Relaxed structures: Ag2F

In Ag2F, every F atom was replaced by H or O. Each began in the structure of Ag2F, and the atoms and the lattice relaxed within its symmetry.

Ag2H (P-3m1), relaxed in RPBE (SIESTA):
{"group": "P-3m1", "cell": {"a": 3.024, "c": 5.103}, "sites": [["Ag", "2d", "1/3", "2/3", 0.7372], ["H", "1a", 0, 0, 0]]}

Ag2O (P-3m1), held on the lattice of Ag2F, relaxed in r2SCAN (our DFT code):
{"group": "P-3m1", "cell": {"a": 2.995, "c": 5.722}, "sites": [["Ag", "2d", "1/3", "2/3", 0.7196], ["O", "1a", 0, 0, 0]]}

Ag2O (P-3m1), held on the lattice of Ag2F, relaxed in RPBE (SIESTA):
{"group": "P-3m1", "cell": {"a": 3.15, "c": 5.808}, "sites": [["Ag", "2d", "1/3", "2/3", 0.725], ["O", "1a", 0, 0, 0]]}
